Relaxed structures: TaIrSi

Films of TaIrSi with (110) faces were cut to different thicknesses. Each has the bulk's composition, and bare surfaces. The in-plane lattice was held at the bulk's, and all atoms relaxed.

The (110) surface of TaIrSi (Pnma), 4.9 Å film, relaxed in r2SCAN:
18
Lattice="7.4332 0 0 0 7.2749 0 0 0 17.7137" pbc="T T F"
Si 0.008 4.586 7.005
Si 3.833 2.627 7.121
Ir 4.107 0.251 7.383
Ta 4.994 4.969 7.47
Si 1.317 1.114 7.579
Ir 6.861 6.873 7.592
Ir 1.763 3.387 8.042
Ta 6.321 2.32 8.06
Ta 2.074 6.024 8.149
Ta 3.73 1.251 9.565
Ir 4.041 3.888 9.672
Ta 6.916 4.955 9.653
Ir 6.376 0.402 10.122
Si 4.488 6.161 10.135
Ta 0.81 2.306 10.244
Ir 1.697 7.024 10.331
Si 1.971 4.647 10.593
Si 5.796 2.689 10.708

The (110) surface of TaIrSi (Pnma), 4.9 Å film, relaxed in PBEsol:
18
Lattice="7.4027 0 0 0 7.2562 0 0 0 17.7137" pbc="T T F"
Si 0.022 4.536 7.011
Si 3.814 2.571 7.079
Ir 4.11 0.214 7.421
Ta 4.961 4.926 7.425
Ir 6.813 6.807 7.631
Si 1.319 1.049 7.664
Ta 6.273 2.306 8.071
Ir 1.759 3.315 8.076
Ta 2.1 5.941 8.139
Ta 3.68 1.316 9.574
Ir 4.021 3.941 9.637
Ta 6.91 4.95 9.643
Si 4.462 6.207 10.05
Ir 6.37 0.449 10.083
Ta 0.819 2.33 10.288
Ir 1.67 7.042 10.293
Si 1.967 4.685 10.634
Si 5.759 2.72 10.703

The (110) surface of TaIrSi (Pnma), 6.5 Å film, relaxed in r2SCAN:
24
Lattice="7.4332 0 0 0 7.2749 0 0 0 19.3378" pbc="T T F"
Ta 5.116 4.878 6.879
Si 0.186 4.51 7.05
Ir 4.278 0.275 7.115
Si 3.665 2.591 7.119
Ir 6.949 6.741 7.684
Ta 6.274 2.372 8.01
Ta 2.248 6.051 8.222
Ir 1.647 3.27 8.405
Si 1.009 0.996 8.71
Si 4.924 6.454 8.978
Ir 4.095 4.195 9.079
Ta 3.466 1.317 9.548
Ta 7.022 4.954 9.79
Ir 6.393 0.557 10.258
Si 5.564 2.817 10.359
Si 2.046 4.633 10.628
Ir 1.408 6.908 10.933
Ta 0.807 2.413 11.116
Ta 4.214 6.009 11.328
Ir 3.539 3.104 11.653
Ir 6.21 3.912 12.223
Si 6.823 6.228 12.219
Si 2.869 0.872 12.288
Ta 5.372 1.24 12.458

The (110) surface of TaIrSi (Pnma), 6.5 Å film, relaxed in PBEsol:
24
Lattice="7.4027 0 0 0 7.2562 0 0 0 19.3378" pbc="T T F"
Ta 5.075 4.868 6.899
Ir 4.277 0.296 7.128
Si 3.612 2.589 7.122
Si 0.171 4.49 7.058
Ir 6.91 6.722 7.678
Ta 6.219 2.353 7.988
Ta 2.219 6.026 8.248
Ir 1.631 3.276 8.432
Si 1.006 1.005 8.67
Si 4.886 6.428 8.991
Ir 4.068 4.17 9.092
Ta 3.454 1.315 9.549
Ta 6.991 4.944 9.789
Ir 6.377 0.542 10.246
Si 5.559 2.8 10.347
Si 2.037 4.633 10.668
Ir 1.412 6.904 10.905
Ta 0.824 2.398 11.089
Ta 4.226 5.981 11.35
Ir 3.535 3.094 11.66
Ir 6.168 3.924 12.21
Si 6.833 6.217 12.215
Si 2.871 0.862 12.279
Ta 5.37 1.24 12.438

The (110) surface of TaIrSi (Pnma), 8.1 Å film, relaxed in r2SCAN:
30
Lattice="7.4332 0 0 0 7.2749 0 0 0 20.9619" pbc="T T F"
Ta 5.138 4.851 6.866
Ir 4.298 0.212 7.047
Si 3.74 2.565 7.146
Si 0.188 4.478 7.069
Ir 6.968 6.713 7.667
Ta 6.298 2.338 8.077
Ta 2.324 6.11 8.138
Ir 1.686 3.236 8.38
Si 1.025 0.97 8.721
Si 4.924 6.423 8.965
Ir 4.219 4.112 9.17
Ta 3.494 1.287 9.563
Ta 6.972 4.864 9.798
Ir 6.378 0.561 10.158
Si 2.134 4.512 10.345
Si 5.605 2.763 10.616
Ir 1.361 6.714 10.804
Ta 0.766 2.411 11.164
Ta 4.245 5.988 11.399
Ir 3.52 3.163 11.792
Si 2.815 0.852 11.997
Si 6.714 6.304 12.241
Ir 6.053 4.039 12.582
Ta 5.414 1.165 12.824
Ta 1.441 4.937 12.884
Ir 0.77 0.562 13.295
Si 3.999 4.71 13.816
Si 0.118 2.797 13.893
Ir 3.441 7.063 13.915
Ta 2.601 2.424 14.096

The (110) surface of TaIrSi (Pnma), 8.1 Å film, relaxed in PBEsol:
30
Lattice="7.4027 0 0 0 7.2562 0 0 0 20.9619" pbc="T T F"
Ta 5.079 4.846 6.885
Ir 4.267 0.225 7.068
Si 3.678 2.56 7.143
Si 0.152 4.455 7.071
Ir 6.917 6.699 7.668
Ta 6.231 2.314 8.061
Ta 2.261 6.07 8.141
Ir 1.661 3.242 8.391
Si 1.009 0.979 8.708
Si 4.873 6.4 8.979
Ir 4.185 4.09 9.173
Ta 3.477 1.298 9.556
Ta 6.939 4.866 9.8
Ir 6.348 0.539 10.169
Si 2.113 4.504 10.366
Si 5.594 2.752 10.596
Ir 1.359 6.717 10.793
Ta 0.768 2.39 11.162
Ta 4.23 5.959 11.406
Ir 3.522 3.166 11.789
Si 2.834 0.856 11.983
Si 6.698 6.277 12.254
Ir 6.046 4.014 12.571
Ta 5.446 1.187 12.82
Ta 1.476 4.942 12.901
Ir 0.79 0.557 13.294
Si 4.029 4.697 13.819
Si 0.153 2.801 13.891
Ir 3.44 7.031 13.894
Ta 2.628 2.41 14.077

The (110) surface of TaIrSi (Pnma), 9.7 Å film, relaxed in r2SCAN:
36
Lattice="7.4332 0 0 0 7.2749 0 0 0 22.586" pbc="T T F"
Ta 5.146 4.881 6.862
Si 0.2 4.506 7.033
Ir 4.291 0.252 7.08
Si 3.731 2.598 7.137
Ir 6.953 6.739 7.673
Ta 6.301 2.391 8.065
Ta 2.277 6.087 8.128
Ir 1.667 3.243 8.373
Si 1.006 0.973 8.758
Si 4.884 6.425 8.976
Ir 4.173 4.149 9.133
Ta 3.481 1.322 9.541
Ta 6.996 4.878 9.748
Ir 6.347 0.519 10.192
Si 2.114 4.553 10.381
Si 5.593 2.756 10.541
Ir 1.454 6.806 10.859
Ta 0.792 2.396 11.159
Ta 4.198 6.033 11.427
Ir 3.535 3.169 11.727
Si 6.83 6.393 12.045
Si 2.876 0.915 12.205
Ir 6.076 4.156 12.394
Ta 5.427 1.241 12.838
Ta 1.508 4.96 13.045
Ir 0.817 0.512 13.453
Si 0.106 2.788 13.61
Si 3.984 4.61 13.828
Ir 3.323 6.88 14.213
Ta 2.713 2.45 14.457
Ta 6.122 6.028 14.521
Ir 5.469 3.102 14.913
Si 1.259 6.236 15.449
Ir 0.699 3.889 15.506
Si 4.79 0.868 15.553
Ta 7.277 1.243 15.724

The (110) surface of TaIrSi (Pnma), 9.7 Å film, relaxed in PBEsol:
36
Lattice="7.4027 0 0 0 7.2562 0 0 0 22.586" pbc="T T F"
Ta 5.063 4.89 6.889
Si 0.143 4.481 7.03
Ir 4.205 0.249 7.124
Si 3.675 2.603 7.151
Ir 6.877 6.725 7.674
Ta 6.235 2.374 8.067
Ta 2.183 6.03 8.1
Ir 1.632 3.249 8.383
Si 0.99 0.976 8.727
Si 4.816 6.399 9.01
Ir 4.134 4.123 9.16
Ta 3.464 1.338 9.554
Ta 6.95 4.874 9.749
Ir 6.315 0.509 10.189
Si 2.097 4.549 10.393
Si 5.566 2.748 10.547
Ir 1.452 6.803 10.827
Ta 0.78 2.386 11.13
Ta 4.189 6.014 11.456
Ir 3.517 3.175 11.759
Si 6.805 6.376 12.039
Si 2.872 0.921 12.193
Ir 6.057 4.137 12.397
Ta 5.422 1.246 12.837
Ta 1.506 4.966 13.032
Ir 0.835 0.495 13.426
Si 0.153 2.771 13.576
Si 3.979 4.604 13.859
Ir 3.337 6.877 14.203
Ta 2.786 2.401 14.486
Ta 6.137 6.002 14.519
Ir 5.495 3.097 14.912
Si 1.294 6.231 15.435
Ir 0.764 3.877 15.462
Si 4.826 0.853 15.556
Ta 7.308 1.262 15.697

The (110) surface of TaIrSi (Pnma), 9.7 Å film, relaxed in r2SCAN+SOC:
36
Lattice="7.4291 0 0 0 7.2711 0 0 0 22.586" pbc="T T F"
Ta 5.122 4.893 6.866
Si 0.181 4.502 7.027
Ir 4.269 0.255 7.095
Si 3.72 2.607 7.132
Ir 6.931 6.74 7.668
Ta 6.287 2.384 8.062
Ta 2.241 6.066 8.114
Ir 1.656 3.246 8.374
Si 1.001 0.973 8.743
Si 4.862 6.416 8.988
Ir 4.166 4.139 9.143
Ta 3.475 1.326 9.538
Ta 6.987 4.875 9.744
Ir 6.34 0.516 10.188
Si 2.112 4.551 10.384
Si 5.586 2.752 10.546
Ir 1.458 6.804 10.846
Ta 0.785 2.395 11.145
Ta 4.202 6.031 11.441
Ir 3.529 3.168 11.74
Si 6.83 6.388 12.04
Si 2.875 0.915 12.202
Ir 6.076 4.151 12.398
Ta 5.429 1.239 12.842
Ta 1.512 4.962 13.048
Ir 0.82 0.504 13.443
Si 0.124 2.78 13.598
Si 3.985 4.608 13.843
Ir 3.331 6.882 14.212
Ta 2.746 2.43 14.472
Ta 6.129 6.02 14.524
Ir 5.484 3.104 14.918
Ir 0.718 3.89 15.491
Si 1.267 6.243 15.454
Si 4.806 0.867 15.559
Ta 7.294 1.258 15.72
